Relaxed structures: LiAgAl2S4

In LiAgAl2S4, one S atom in 16 was replaced by P, As or Sb. All runs used one cell of 32 atoms, in which the atoms and the lattice relaxed.

P substituting for S in LiAgAl2S4 (I-4), 1 in 16, spin-polarized, relaxed in HSE06:
32
Lattice="5.6458 5.6815 0.049 -5.655 5.6908 -0.0355 5.7291 0.0082 10.3606" pbc="T T T"
Al -2.803 2.868 -0.018
Al 2.84 2.854 0.031
Li 5.663 5.686 0.1
S 1.353 4.065 1.231
S -1.366 7.338 1.243
S 4.291 7.349 1.282
S 1.397 9.758 1.278
Al 0.004 2.863 2.583
Ag -2.796 5.691 2.594
Ag 2.835 5.671 2.56
Al 0.002 8.544 2.582
S 1.218 1.498 3.905
S -1.205 4.209 3.948
S 4.449 4.242 3.924
S 1.191 7.128 3.885
Li 2.85 2.845 5.179
Al 0.023 5.675 5.165
Al 5.663 5.703 5.187
Li 2.819 8.395 5.165
S 4.234 1.207 6.432
S 1.498 4.497 6.42
S 4.223 6.925 6.44
P 7.121 4.45 6.51
Ag 5.765 2.788 7.736
Al 2.882 5.691 7.753
Ag 5.694 8.52 7.806
Al 8.54 5.694 7.867
S 4.139 4.31 9.047
S 1.717 7.061 9.125
S 7.352 7.109 9.172
S 4.13 10.036 9.168
Li 5.721 5.717 10.359

P substituting for S in LiAgAl2S4 (I-4), 1 in 16, spin-polarized, relaxed in PBEsol:
32
Lattice="5.5762 5.6072 0.0535 -5.5892 5.6203 -0.0343 5.6635 0.0112 10.3578" pbc="T T T"
Al -2.777 8.441 -0.001
Li 5.598 5.615 0.109
S 1.342 4.05 1.236
S -1.359 7.209 1.256
S 4.232 7.22 1.291
S 1.39 9.673 1.292
Al 0.005 2.827 2.586
Ag -2.767 5.622 2.6
Ag 2.8 5.597 2.559
Al -0.003 8.439 2.589
S 1.241 1.473 3.903
S -1.229 4.166 3.938
S 4.36 4.202 3.92
S 1.209 7.026 3.874
Li 2.819 2.807 5.178
Al 0.02 5.604 5.167
Al 5.612 5.615 5.207
Li 2.782 8.301 5.154
S 4.184 1.223 6.443
S 1.472 4.404 6.426
S 4.189 6.884 6.443
P 7.035 4.329 6.52
Al 2.85 5.629 7.735
Ag 5.676 2.751 7.759
Ag 5.618 8.417 7.813
Al 8.42 5.603 7.866
S 4.124 4.264 9.037
S 1.669 6.986 9.11
S 7.226 7.034 9.159
S 4.123 9.911 9.166
Al 2.892 2.842 10.339
Li 5.654 5.653 10.356

P substituting for S in LiAgAl2S4 (I-4), 1 in 16, spin-polarized, relaxed in r2SCAN:
32
Lattice="5.6406 5.6726 0.0497 -5.6513 5.6834 -0.0344 5.7243 0.0091 10.3425" pbc="T T T"
Al -2.803 2.862 -0.017
Al -2.812 8.533 -0.003
Li 5.659 5.678 0.102
S 1.353 4.063 1.231
S -1.369 7.322 1.246
S 4.285 7.334 1.282
S 1.397 9.748 1.28
Al 0.005 2.858 2.579
Ag -2.795 5.681 2.595
Ag 2.834 5.661 2.556
Al -0.001 8.53 2.58
S 1.222 1.493 3.897
S -1.206 4.206 3.938
S 4.441 4.238 3.916
S 1.195 7.114 3.875
Li 2.848 2.839 5.172
Al 0.023 5.668 5.158
Al 5.664 5.689 5.185
Li 2.815 8.396 5.152
S 4.233 1.21 6.428
S 1.491 4.485 6.414
S 4.22 6.921 6.427
P 7.115 4.433 6.503
Ag 5.761 2.801 7.724
Al 2.877 5.686 7.734
Ag 5.682 8.504 7.795
Al 8.528 5.68 7.852
S 4.136 4.307 9.03
S 1.71 7.057 9.104
S 7.34 7.102 9.153
S 4.132 10.022 9.153
Li 5.715 5.711 10.341

As substituting for S in LiAgAl2S4 (I-4), 1 in 16, spin-polarized, relaxed in HSE06:
32
Lattice="5.6656 5.6801 0.0598 -5.6793 5.6939 -0.0367 5.7622 0.0149 10.3919" pbc="T T T"
Al -2.822 2.886 -0.006
Al -2.815 8.559 0.002
Li 0.031 0.019 0.074
S 1.361 4.074 1.222
S -1.374 7.345 1.253
S 4.304 7.368 1.296
S 1.398 9.768 1.308
Al 0.012 2.879 2.579
Ag -2.808 5.703 2.613
Ag 2.84 5.679 2.556
Al -0.011 8.551 2.596
S 1.212 1.507 3.907
S -1.194 4.223 3.947
S 4.446 4.247 3.928
S 1.183 7.122 3.882
Li 2.886 8.337 5.099
Li 2.848 2.85 5.194
Al 0.025 5.684 5.184
Al 5.668 5.703 5.192
S 4.251 1.214 6.445
S 1.503 4.512 6.446
As 7.199 4.371 6.5
S 4.248 6.931 6.465
Al 2.895 5.705 7.775
Ag 5.718 8.522 7.841
Ag 5.716 2.718 7.881
Al 8.6 5.707 7.926
S 4.146 4.34 9.093
S 1.75 7.077 9.166
S 7.399 7.131 9.213
S 4.179 10.058 9.223
Li 5.754 5.739 10.389

As substituting for S in LiAgAl2S4 (I-4), 1 in 16, spin-polarized, relaxed in PBEsol:
32
Lattice="5.5958 5.6011 0.0611 -5.6138 5.6192 -0.0366 5.6945 0.0137 10.3917" pbc="T T T"
Al -2.795 2.847 -0.007
Al -2.778 8.45 0.003
Li 0.033 0.024 0.079
S 1.35 4.058 1.225
S -1.371 7.21 1.263
S 4.242 7.232 1.304
S 1.387 9.673 1.32
Al 0.013 2.842 2.581
Ag -2.784 5.632 2.617
Ag 2.804 5.603 2.556
Al -0.02 8.441 2.6
S 1.232 1.482 3.906
S -1.221 4.18 3.935
S 4.355 4.203 3.925
S 1.195 7.014 3.87
Li 2.866 8.214 5.072
Li 2.815 2.808 5.194
Al 0.018 5.607 5.189
Al 5.62 5.607 5.212
S 4.2 1.231 6.458
As 7.115 4.233 6.506
S 1.476 4.415 6.451
S 4.22 6.878 6.476
Al 2.862 5.634 7.761
Ag 5.632 2.684 7.9
Al 8.48 5.608 7.919
Ag 5.645 8.414 7.851
S 4.127 4.285 9.088
S 1.697 6.991 9.154
S 7.27 7.043 9.197
S 4.169 9.921 9.218
Li 5.682 5.666 10.386

As substituting for S in LiAgAl2S4 (I-4), 1 in 16, spin-polarized, relaxed in r2SCAN:
32
Lattice="5.6583 5.6682 0.0612 -5.6769 5.6868 -0.0345 5.7565 0.0157 10.3736" pbc="T T T"
Al -2.824 2.882 -0.004
Al -2.813 8.547 0.005
Li 0.032 0.021 0.075
S 1.362 4.07 1.221
S -1.38 7.327 1.256
S 4.296 7.349 1.296
S 1.395 9.756 1.311
Al 0.013 2.873 2.576
Ag -2.809 5.693 2.617
Ag 2.838 5.667 2.553
Al -0.015 8.536 2.596
S 1.215 1.501 3.9
S -1.196 4.22 3.936
S 4.437 4.24 3.92
S 1.185 7.107 3.872
Li 2.878 8.336 5.089
Li 2.844 2.843 5.188
Al 0.022 5.676 5.178
Al 5.666 5.686 5.192
S 4.249 1.216 6.439
S 1.494 4.5 6.44
As 7.189 4.35 6.494
S 4.243 6.925 6.452
Al 2.888 5.7 7.757
Ag 5.702 8.502 7.832
Ag 5.71 2.731 7.871
Al 8.584 5.69 7.911
S 4.141 4.338 9.077
S 1.741 7.072 9.145
S 7.384 7.121 9.194
S 4.178 10.043 9.208
Li 5.746 5.732 10.373

Sb substituting for S in LiAgAl2S4 (I-4), 1 in 16, spin-polarized, relaxed in HSE06:
32
Lattice="5.7079 5.6915 0.0785 -5.7199 5.7039 -0.0525 5.8359 0.0186 10.459" pbc="T T T"
Al -2.856 2.925 0.011
Al -2.813 8.585 -0.001
Li 0.052 0.035 0.131
S 1.376 4.097 1.194
S -1.386 7.363 1.258
S 4.333 7.422 1.325
S 1.411 9.799 1.362
Ag 2.852 5.7 2.533
Al 0.029 2.921 2.567
Ag -2.822 5.729 2.644
Al -0.027 8.571 2.606
S 1.2 1.533 3.903
S -1.171 4.255 3.949
S 4.44 4.266 3.922
S 1.17 7.117 3.864
Li 3.025 8.217 4.949
Li 2.863 2.852 5.23
Al 0.042 5.703 5.22
Al 5.676 5.725 5.178
S 4.313 1.23 6.502
Sb 7.315 4.243 6.528
S 1.527 4.539 6.489
S 4.296 6.948 6.507
Al 2.931 5.727 7.819
Ag 5.786 8.528 7.895
Ag 5.7 2.631 8.091
Al 8.75 5.744 8.06
S 4.178 4.377 9.169
S 1.817 7.087 9.253
S 7.505 7.179 9.299
S 4.296 10.093 9.33
Li 5.829 5.774 10.436

Sb substituting for S in LiAgAl2S4 (I-4), 1 in 16, spin-polarized, relaxed in PBEsol (doubtful):
32
Lattice="5.6017 5.5613 0.0752 -5.6625 5.6223 -0.0378 5.7352 0.0035 10.5045" pbc="T T T"
Al -2.84 2.887 0.03
Al -2.802 8.442 0.013
Li 0.063 0.062 0.143
S 1.355 4.06 1.197
S -1.42 7.188 1.285
S 4.225 7.232 1.339
S 1.348 9.652 1.391
Al 0.026 2.873 2.58
Ag 2.781 5.592 2.573
Al -0.084 8.417 2.637
Ag -2.83 5.643 2.692
S 1.202 1.498 3.93
S -1.21 4.192 3.944
S 4.307 4.172 3.945
S 1.136 6.97 3.881
Li 2.999 8.018 4.925
Al 5.587 5.564 5.237
Li 2.785 2.79 5.265
Al -0.003 5.594 5.261
S 4.215 1.222 6.536
Sb 7.262 4.05 6.499
S 1.46 4.417 6.536
S 4.232 6.834 6.553
Al 2.85 5.628 7.858
Ag 5.643 8.36 7.953
Ag 5.57 2.613 8.077
Al 8.56 5.58 8.121
S 4.105 4.3 9.22
S 1.699 6.993 9.264
S 7.303 7.031 9.33
S 4.235 9.898 9.382
Li 5.694 5.657 10.495

Sb substituting for S in LiAgAl2S4 (I-4), 1 in 16, spin-polarized, relaxed in r2SCAN:
32
Lattice="5.7012 5.6817 0.0795 -5.7175 5.6983 -0.0532 5.8329 0.0167 10.4443" pbc="T T T"
Al -2.857 2.923 0.012
Al -2.81 8.575 -0.002
Li 0.052 0.035 0.137
S 1.377 4.096 1.19
S -1.389 7.349 1.258
S 4.325 7.409 1.323
S 1.41 9.79 1.368
Ag 2.852 5.692 2.525
Al 0.031 2.918 2.561
Ag -2.818 5.722 2.646
Al -0.031 8.559 2.603
S 1.205 1.528 3.893
S -1.172 4.252 3.938
S 4.43 4.261 3.914
S 1.17 7.1 3.851
Li 3.021 8.21 4.932
Li 2.858 2.845 5.225
Al 0.041 5.695 5.213
Al 5.673 5.714 5.174
S 4.312 1.234 6.496
Sb 7.3 4.222 6.526
S 1.52 4.527 6.485
S 4.292 6.943 6.498
Al 2.927 5.718 7.805
Ag 5.773 8.509 7.886
Al 8.739 5.731 8.047
Ag 5.699 2.63 8.09
S 4.176 4.371 9.154
S 1.812 7.075 9.242
S 7.493 7.171 9.282
S 4.297 10.079 9.314
Li 5.823 5.766 10.419
